Relaxed structures: YNiB4

In YNiB4, one B atom in 16 (3-fold site) was replaced by C or Al. All runs used one cell of 24 atoms, in which the atoms and the lattice relaxed.

C substituting for B (3-fold site) in YNiB4 (I4/mmm), 1 in 16, relaxed in r2SCAN:
24
Lattice="-3.7506 3.7638 4.2062 3.7638 -3.7506 4.2062 3.7551 3.7551 -4.1946" pbc="T T T"
B 1.746 1.746 -1.271
B 5.739 1.754 -1.263
B 1.754 5.739 -1.263
B 4.582 1.688 0.033
B 1.688 4.582 0.033
B 2.896 1.669 0.059
B 1.669 2.896 0.059
C 1.81 1.81 1.312
B 5.766 1.754 1.296
B 1.754 5.766 1.296
Y 3.765 0 2.1
Y 0 3.765 2.1
Y 0.014 0.014 2.483
B 2.031 2.031 2.868
Ni 3.753 -2.045 4.198
B 2.075 -0.827 4.212
B 2.085 0.855 4.183
B -0.827 2.075 4.212
B 0.855 2.085 4.183
Ni 3.767 2.054 4.198
Ni -2.045 3.753 4.198
Ni 2.054 3.767 4.198
B 2.029 2.029 5.491
Y 0.031 0.031 5.916

C substituting for B (3-fold site) in YNiB4 (I4/mmm), 1 in 16, relaxed in PBEsol:
24
Lattice="-3.7292 3.7368 4.1874 3.7368 -3.7292 4.1874 3.7351 3.7351 -4.1807" pbc="T T T"
B 1.735 1.735 -1.272
B 5.714 1.736 -1.262
B 1.736 5.714 -1.262
B 4.555 1.678 0.028
B 1.678 4.555 0.028
B 2.881 1.659 0.054
B 1.659 2.881 0.054
B 5.737 1.737 1.288
C 1.785 1.785 1.295
B 1.737 5.737 1.288
Y 3.741 -0.002 2.089
Y -0.002 3.741 2.089
Y 0.009 0.009 2.49
B 2.015 2.015 2.844
Ni 3.731 -2.031 4.19
B 2.06 -0.825 4.195
B 2.07 0.846 4.16
Ni 3.74 2.037 4.173
B -0.825 2.06 4.195
B 0.846 2.07 4.16
Ni -2.031 3.731 4.19
Ni 2.037 3.74 4.173
B 2.018 2.018 5.463
Y 0.028 0.028 5.876

C substituting for B (3-fold site) in YNiB4 (I4/mmm), 1 in 16, relaxed in r2SCAN+rVV10:
24
Lattice="-3.7439 3.7555 4.2009 3.7555 -3.7439 4.2009 3.7483 3.7483 -4.1906" pbc="T T T"
B 1.742 1.742 -1.271
B 5.73 1.748 -1.262
B 1.748 5.73 -1.262
B 4.573 1.683 0.031
B 1.683 4.573 0.031
B 2.891 1.665 0.057
B 1.665 2.891 0.057
B 5.756 1.749 1.294
C 1.802 1.802 1.309
B 1.749 5.756 1.294
Y 3.757 -0.001 2.097
Y -0.001 3.757 2.097
Y 0.014 0.014 2.482
B 2.027 2.027 2.863
Ni 3.746 -2.044 4.193
B 2.071 -0.827 4.207
B 2.081 0.852 4.177
B -0.827 2.071 4.207
B 0.852 2.081 4.177
Ni 3.758 2.051 4.191
Ni -2.044 3.746 4.193
Ni 2.051 3.758 4.191
B 2.026 2.026 5.483
Y 0.029 0.029 5.907

Al substituting for B (3-fold site) in YNiB4 (I4/mmm), 1 in 16, relaxed in r2SCAN:
24
Lattice="-3.8032 3.7979 4.3688 3.7979 -3.8032 4.3688 3.8059 3.8059 -4.3732" pbc="T T T"
Y 3.696 3.696 -1.714
B 1.755 1.755 -1.345
B 3.004 1.718 -0.142
B 1.718 3.004 -0.142
B 4.679 1.699 -0.043
B 1.699 4.679 -0.043
Ni 5.865 0.021 0.068
Ni 0.021 5.865 0.068
Al 1.658 1.658 1.403
Y 3.866 -0.041 2.216
Y -0.041 3.866 2.216
B 2.036 -1.996 3.005
B -1.996 2.036 3.005
B 2.15 2.15 3.272
Ni 3.744 -2.063 4.27
Ni -2.063 3.744 4.27
B 2.084 -0.845 4.356
B 2.091 0.842 4.41
B -0.845 2.084 4.356
B 0.842 2.091 4.41
B 2.037 -2.021 5.684
B -2.021 2.037 5.684
B 2.015 2.015 5.705
Y 0.003 0.003 6.149

Al substituting for B (3-fold site) in YNiB4 (I4/mmm), 1 in 16, relaxed in PBEsol:
24
Lattice="-3.7745 3.7772 4.3475 3.7772 -3.7745 4.3475 3.7786 3.7786 -4.3449" pbc="T T T"
Y 3.661 3.661 -1.681
B 1.73 1.73 -1.344
B 2.974 1.699 -0.14
B 1.699 2.974 -0.14
B 4.642 1.691 -0.028
B 1.691 4.642 -0.028
Ni 5.827 0.028 0.079
Ni 0.028 5.827 0.079
Al 1.638 1.638 1.424
Y 3.847 -0.036 2.209
Y -0.036 3.847 2.209
B 2.026 -1.987 2.993
B -1.987 2.026 2.993
B 2.168 2.168 3.262
Ni 3.726 -2.043 4.244
Ni -2.043 3.726 4.244
B 2.072 -0.833 4.334
B -0.833 2.072 4.334
B 2.086 0.843 4.379
B 0.843 2.086 4.379
B 2.033 -2.003 5.662
B -2.003 2.033 5.662
B 2.017 2.017 5.675
Y 0.011 0.011 6.095

Al substituting for B (3-fold site) in YNiB4 (I4/mmm), 1 in 16, relaxed in r2SCAN+rVV10:
24
Lattice="-3.7947 3.7915 4.3622 3.7915 -3.7947 4.3622 3.7976 3.7976 -4.3647" pbc="T T T"
Y 3.688 3.688 -1.708
B 1.749 1.749 -1.343
B 2.997 1.712 -0.14
B 1.712 2.997 -0.14
B 4.669 1.695 -0.039
B 1.695 4.669 -0.039
Ni 5.856 0.022 0.07
Ni 0.022 5.856 0.07
Al 1.653 1.653 1.404
Y 3.858 -0.039 2.212
Y -0.039 3.858 2.212
B 2.034 -1.994 3.001
B -1.994 2.034 3.001
B 2.151 2.151 3.265
Ni 3.738 -2.06 4.264
B 2.082 -0.842 4.349
B -0.842 2.082 4.349
Ni -2.06 3.738 4.264
B 2.091 0.842 4.402
B 0.842 2.091 4.402
B 2.036 -2.016 5.677
B -2.016 2.036 5.677
B 2.015 2.015 5.696
Y 0.004 0.004 6.137
